Cubic ScRhF6 from first principles

This crystal was built from LaRhF6 (Fm-3m) by replacing La by Sc.

How was it computed?
The geometry is from HSE06 (VASP, 520 eV cutoff) under symmetry constraints. Values from r2SCAN (VASP) and the machine-learned potential SevenNet-0+D3(BJ) follow a separate relaxation.

Computing times, on virtual CPUs of a shared Intel Xeon server
Method | k-points | One run
HSE06 (VASP) | 3×3×3 | 4.2 min on 4 CPUs
r2SCAN (VASP) | 6×6×6 | 2 min on 2 CPUs
DD-r2SCANH (VASP) | 3×3×3 | 5.3 min on 4 CPUs
SevenNet-0+D3(BJ) | n/a | under 1 s on 1 CPU
One run is the wall time to compute the 8-atom cell from scratch, at fixed geometry with those k-points, plus any analysis of its bands, orbitals and charges, which differs between methods. One run of DD-r2SCANH (VASP) leaves out the run for its permittivity. Semilocal runs correct the energies, forces and stresses of HSE06 (VASP) for a coarse k-mesh, and a single run's time leaves them out.

A machine-learned potential finds that this structure, once disturbed, distorts and gains at least 15 meV per atom. Optical values are for the mean permittivity over polarisations, from direct transitions, broadened by 0.1 eV or more, and lack excitons, local fields and phonons. They have a k-mesh of their own (12×12×12), which can leave them a few per cent off. For HSE06 they come from its own bands, often on a coarser mesh. The onset of absorption is not the band gap. In tests on known crystals, it was typically 23% too low in PBEsol and 8% too low in r2SCAN, but 9% too high with the hybrid HSE06. In tests on transparent crystals, the index at 589 nm was typically 11% too high in PBEsol and 6% too high in r2SCAN, and 3 or 4% off with the hybrid HSE06. The HSE06 k-mesh is coarse, which can put its gap about 0.05 eV off.

Where are the atoms?
The crystal is cubic, Fm-3m (No. 225), with a = 7.954 Å. Its sites are F 24e (0, 0, 0.253); Rh 4b (0, 0, 1/2); Sc 4a (0, 0, 0). Sc has 6 F at 2.01 Å; Rh has 6 F at 1.96 Å.

What does the calculation predict?
Property | HSE06 | r2SCAN | SevenNet-0+D3(BJ)
Band gap (eV) | 4.16 | 2.18 | n/a
Formation energy (eV/atom) | −3.001 | −2.997 | −2.609
Volume per atom (Å³) | 15.73 | 15.78 | 16.25
Onset of strong absorption (10 per μm), in eV | 6.80 | 4.85 | n/a
Reflectance at 589 nm (%) | 3.9 | 5.7 | n/a
Refractive index at 589 nm | 1.49 | 1.63 | n/a

In HSE06 the gap is nearly direct; the conduction edge is mainly Rh d. The hybrid DD-r2SCANH in the program VASP disagrees on the band gap, giving 6.82 eV. The Bethe-Salpeter method HSE06+BSE in the program VASP has no result, as its attraction between an electron and a hole came out nearly as large as the gap, or larger. PBEsol+DMFT in the program w2dynamics has no result, as its Monte Carlo chains stayed in different states.

What is known of its stability?
At 0 K, PBEsol in the program GPAW finds it unstable, with imaginary vibration at the zone centre (down to 56i cm⁻¹).